Relaxed structures: TaNb3C2N2

In TaNb3C2N2, every Ta atom was replaced by V, Cr or Ru. Each began in the structure of TaNb3C2N2, and the atoms and the lattice relaxed within its symmetry.

TaNb3C2N2 (P3m1), relaxed in PBEsol (our DFT code):
{"group": "P3m1", "cell": {"a": 2.98, "c": 11.403}, "sites": [["C", "1c", "2/3", "1/3", 0.247], ["C", "1c", "2/3", "1/3", 0.5036], ["N", "1c", "2/3", "1/3", 0.7528], ["N", "1c", "2/3", "1/3", 0.9963], ["Nb", "1a", 0, 0, 0.1257], ["Nb", "1a", 0, 0, 0.3749], ["Nb", "1a", 0, 0, 0.8754], ["Ta", "1a", 0, 0, 0.6243]]}

TaNb3C2N2 (P3m1), relaxed in GAM (VASP):
{"group": "P3m1", "cell": {"a": 2.988, "c": 11.501}, "sites": [["C", "1c", "2/3", "1/3", 0.2476], ["C", "1c", "2/3", "1/3", 0.503], ["N", "1c", "2/3", "1/3", 0.7521], ["N", "1c", "2/3", "1/3", 0.9967], ["Nb", "1a", 0, 0, 0.1274], ["Nb", "1a", 0, 0, 0.3751], ["Nb", "1a", 0, 0, 0.8754], ["Ta", "1a", 0, 0, 0.6227]]}

TaNb3C2N2 (P3m1), relaxed in r2SCAN+rVV10 (our DFT code):
{"group": "P3m1", "cell": {"a": 2.995, "c": 11.446}, "sites": [["C", "1c", "2/3", "1/3", 0.247], ["C", "1c", "2/3", "1/3", 0.504], ["N", "1c", "2/3", "1/3", 0.7523], ["N", "1c", "2/3", "1/3", 0.9962], ["Nb", "1a", 0, 0, 0.1261], ["Nb", "1a", 0, 0, 0.375], ["Nb", "1a", 0, 0, 0.8753], ["Ta", "1a", 0, 0, 0.624]]}

TaNb3C2N2 (P3m1), relaxed in HSE06 (our DFT code):
{"group": "P3m1", "cell": {"a": 2.986, "c": 11.395}, "sites": [["C", "1c", "2/3", "1/3", 0.247], ["C", "1c", "2/3", "1/3", 0.5031], ["N", "1c", "2/3", "1/3", 0.7527], ["N", "1c", "2/3", "1/3", 0.9967], ["Nb", "1a", 0, 0, 0.1262], ["Nb", "1a", 0, 0, 0.3748], ["Nb", "1a", 0, 0, 0.8756], ["Ta", "1a", 0, 0, 0.6239]]}

VNb3C2N2 (P3m1), relaxed in r2SCAN (our DFT code):
{"group": "P3m1", "cell": {"a": 2.958, "c": 11.236}, "sites": [["C", "1c", "2/3", "1/3", 0.2502], ["C", "1c", "2/3", "1/3", 0.5147], ["N", "1c", "2/3", "1/3", 0.7446], ["N", "1c", "2/3", "1/3", 0.9932], ["Nb", "1a", 0, 0, 0.1253], ["Nb", "1a", 0, 0, 0.3803], ["Nb", "1a", 0, 0, 0.868], ["V", "1a", 0, 0, 0.6238]]}

VNb3C2N2 (P3m1), relaxed in PBEsol (our DFT code):
{"group": "P3m1", "cell": {"a": 2.936, "c": 11.18}, "sites": [["C", "1c", "2/3", "1/3", 0.2501], ["C", "1c", "2/3", "1/3", 0.5142], ["N", "1c", "2/3", "1/3", 0.7443], ["N", "1c", "2/3", "1/3", 0.9932], ["Nb", "1a", 0, 0, 0.1249], ["Nb", "1a", 0, 0, 0.3805], ["Nb", "1a", 0, 0, 0.8681], ["V", "1a", 0, 0, 0.6246]]}

VNb3C2N2 (P3m1), relaxed in GAM (VASP):
{"group": "P3m1", "cell": {"a": 2.947, "c": 11.285}, "sites": [["C", "1c", "2/3", "1/3", 0.2505], ["C", "1c", "2/3", "1/3", 0.5133], ["N", "1c", "2/3", "1/3", 0.7443], ["N", "1c", "2/3", "1/3", 0.9938], ["Nb", "1a", 0, 0, 0.1266], ["Nb", "1a", 0, 0, 0.3801], ["Nb", "1a", 0, 0, 0.8684], ["V", "1a", 0, 0, 0.6229]]}

VNb3C2N2 (P3m1), relaxed in r2SCAN+rVV10 (our DFT code):
{"group": "P3m1", "cell": {"a": 2.952, "c": 11.224}, "sites": [["C", "1c", "2/3", "1/3", 0.2502], ["C", "1c", "2/3", "1/3", 0.5147], ["N", "1c", "2/3", "1/3", 0.7445], ["N", "1c", "2/3", "1/3", 0.9932], ["Nb", "1a", 0, 0, 0.1252], ["Nb", "1a", 0, 0, 0.3803], ["Nb", "1a", 0, 0, 0.868], ["V", "1a", 0, 0, 0.6239]]}

VNb3C2N2 (P3m1), relaxed in HSE06 (our DFT code):
{"group": "P3m1", "cell": {"a": 2.94, "c": 11.158}, "sites": [["C", "1c", "2/3", "1/3", 0.2505], ["C", "1c", "2/3", "1/3", 0.515], ["N", "1c", "2/3", "1/3", 0.7445], ["N", "1c", "2/3", "1/3", 0.9934], ["Nb", "1a", 0, 0, 0.1251], ["Nb", "1a", 0, 0, 0.3803], ["Nb", "1a", 0, 0, 0.8678], ["V", "1a", 0, 0, 0.6234]]}

CrNb3C2N2 (P3m1), relaxed in PBEsol (our DFT code):
{"group": "P3m1", "cell": {"a": 2.91, "c": 11.175}, "sites": [["C", "1c", "2/3", "1/3", 0.2516], ["C", "1c", "2/3", "1/3", 0.5191], ["Cr", "1a", 0, 0, 0.6261], ["N", "1c", "2/3", "1/3", 0.7391], ["N", "1c", "2/3", "1/3", 0.9925], ["Nb", "1a", 0, 0, 0.1245], ["Nb", "1a", 0, 0, 0.3805], ["Nb", "1a", 0, 0, 0.8666]]}

CrNb3C2N2 (P3m1), relaxed in GAM (VASP):
{"group": "P3m1", "cell": {"a": 2.921, "c": 11.277}, "sites": [["C", "1c", "2/3", "1/3", 0.2519], ["C", "1c", "2/3", "1/3", 0.5183], ["Cr", "1a", 0, 0, 0.6247], ["N", "1c", "2/3", "1/3", 0.739], ["N", "1c", "2/3", "1/3", 0.9929], ["Nb", "1a", 0, 0, 0.1263], ["Nb", "1a", 0, 0, 0.38], ["Nb", "1a", 0, 0, 0.8669]]}

CrNb3C2N2 (P3m1), relaxed in r2SCAN+rVV10 (our DFT code):
{"group": "P3m1", "cell": {"a": 2.924, "c": 11.227}, "sites": [["C", "1c", "2/3", "1/3", 0.2516], ["C", "1c", "2/3", "1/3", 0.5197], ["Cr", "1a", 0, 0, 0.6258], ["N", "1c", "2/3", "1/3", 0.7392], ["N", "1c", "2/3", "1/3", 0.9922], ["Nb", "1a", 0, 0, 0.1248], ["Nb", "1a", 0, 0, 0.3801], ["Nb", "1a", 0, 0, 0.8665]]}

CrNb3C2N2 (P3m1), relaxed in HSE06 (our DFT code):
{"group": "P3m1", "cell": {"a": 2.909, "c": 11.172}, "sites": [["C", "1c", "2/3", "1/3", 0.2517], ["C", "1c", "2/3", "1/3", 0.5209], ["Cr", "1a", 0, 0, 0.6259], ["N", "1c", "2/3", "1/3", 0.7387], ["N", "1c", "2/3", "1/3", 0.9922], ["Nb", "1a", 0, 0, 0.1247], ["Nb", "1a", 0, 0, 0.3795], ["Nb", "1a", 0, 0, 0.8664]]}

RuNb3C2N2 (P3m1), unstable to distortion according to a learned potential, relaxed in PBEsol (our DFT code):
{"group": "P3m1", "cell": {"a": 2.956, "c": 11.314}, "sites": [["C", "1c", "2/3", "1/3", 0.2486], ["C", "1c", "2/3", "1/3", 0.5157], ["N", "1c", "2/3", "1/3", 0.7582], ["N", "1c", "2/3", "1/3", 0.9939], ["Nb", "1a", 0, 0, 0.1224], ["Nb", "1a", 0, 0, 0.3739], ["Nb", "1a", 0, 0, 0.868], ["Ru", "1a", 0, 0, 0.6194]]}

RuNb3C2N2 (P3m1), unstable to distortion according to a learned potential, relaxed in GAM (VASP):
{"group": "P3m1", "cell": {"a": 2.969, "c": 11.475}, "sites": [["C", "1c", "2/3", "1/3", 0.2484], ["C", "1c", "2/3", "1/3", 0.5133], ["N", "1c", "2/3", "1/3", 0.7627], ["N", "1c", "2/3", "1/3", 0.9952], ["Nb", "1a", 0, 0, 0.1242], ["Nb", "1a", 0, 0, 0.3723], ["Nb", "1a", 0, 0, 0.8691], ["Ru", "1a", 0, 0, 0.6149]]}

RuNb3C2N2 (P3m1), unstable to distortion according to a learned potential, relaxed in r2SCAN+rVV10 (our DFT code):
{"group": "P3m1", "cell": {"a": 2.972, "c": 11.369}, "sites": [["C", "1c", "2/3", "1/3", 0.2484], ["C", "1c", "2/3", "1/3", 0.5162], ["N", "1c", "2/3", "1/3", 0.7592], ["N", "1c", "2/3", "1/3", 0.9935], ["Nb", "1a", 0, 0, 0.1227], ["Nb", "1a", 0, 0, 0.3735], ["Nb", "1a", 0, 0, 0.8679], ["Ru", "1a", 0, 0, 0.6186]]}

RuNb3C2N2 (P3m1), unstable to distortion according to a learned potential, relaxed in HSE06 (our DFT code):
{"group": "P3m1", "cell": {"a": 2.959, "c": 11.305}, "sites": [["C", "1c", "2/3", "1/3", 0.2484], ["C", "1c", "2/3", "1/3", 0.5163], ["N", "1c", "2/3", "1/3", 0.759], ["N", "1c", "2/3", "1/3", 0.993], ["Nb", "1a", 0, 0, 0.1229], ["Nb", "1a", 0, 0, 0.3735], ["Nb", "1a", 0, 0, 0.8676], ["Ru", "1a", 0, 0, 0.6193]]}

RuNb3C2N2 (P3m1), held on the lattice of TaNb3C2N2, relaxed in r2SCAN (our DFT code):
{"group": "P3m1", "cell": {"a": 3.001, "c": 11.459}, "sites": [["C", "1c", "2/3", "1/3", 0.2481], ["C", "1c", "2/3", "1/3", 0.5163], ["N", "1c", "2/3", "1/3", 0.7613], ["N", "1c", "2/3", "1/3", 0.9937], ["Nb", "1a", 0, 0, 0.1228], ["Nb", "1a", 0, 0, 0.3727], ["Nb", "1a", 0, 0, 0.8679], ["Ru", "1a", 0, 0, 0.6171]]}

RuNb3C2N2 (P3m1), held on the lattice of TaNb3C2N2, relaxed in PBEsol (our DFT code):
{"group": "P3m1", "cell": {"a": 2.98, "c": 11.403}, "sites": [["C", "1c", "2/3", "1/3", 0.2483], ["C", "1c", "2/3", "1/3", 0.5158], ["N", "1c", "2/3", "1/3", 0.7598], ["N", "1c", "2/3", "1/3", 0.9939], ["Nb", "1a", 0, 0, 0.1224], ["Nb", "1a", 0, 0, 0.3733], ["Nb", "1a", 0, 0, 0.868], ["Ru", "1a", 0, 0, 0.6184]]}

RuNb3C2N2 (P3m1), held on the lattice of TaNb3C2N2, relaxed in GAM (VASP):
{"group": "P3m1", "cell": {"a": 2.988, "c": 11.501}, "sites": [["C", "1c", "2/3", "1/3", 0.2483], ["C", "1c", "2/3", "1/3", 0.5133], ["N", "1c", "2/3", "1/3", 0.7637], ["N", "1c", "2/3", "1/3", 0.9953], ["Nb", "1a", 0, 0, 0.1243], ["Nb", "1a", 0, 0, 0.372], ["Nb", "1a", 0, 0, 0.8691], ["Ru", "1a", 0, 0, 0.6141]]}

RuNb3C2N2 (P3m1), held on the lattice of TaNb3C2N2, relaxed in r2SCAN+rVV10 (our DFT code):
{"group": "P3m1", "cell": {"a": 2.995, "c": 11.446}, "sites": [["C", "1c", "2/3", "1/3", 0.2482], ["C", "1c", "2/3", "1/3", 0.5163], ["N", "1c", "2/3", "1/3", 0.7607], ["N", "1c", "2/3", "1/3", 0.9936], ["Nb", "1a", 0, 0, 0.1228], ["Nb", "1a", 0, 0, 0.373], ["Nb", "1a", 0, 0, 0.8679], ["Ru", "1a", 0, 0, 0.6177]]}

RuNb3C2N2 (P3m1), held on the lattice of TaNb3C2N2, relaxed in HSE06 (our DFT code):
{"group": "P3m1", "cell": {"a": 2.986, "c": 11.394}, "sites": [["C", "1c", "2/3", "1/3", 0.2481], ["C", "1c", "2/3", "1/3", 0.5164], ["N", "1c", "2/3", "1/3", 0.761], ["N", "1c", "2/3", "1/3", 0.9931], ["Nb", "1a", 0, 0, 0.123], ["Nb", "1a", 0, 0, 0.373], ["Nb", "1a", 0, 0, 0.8675], ["Ru", "1a", 0, 0, 0.618]]}
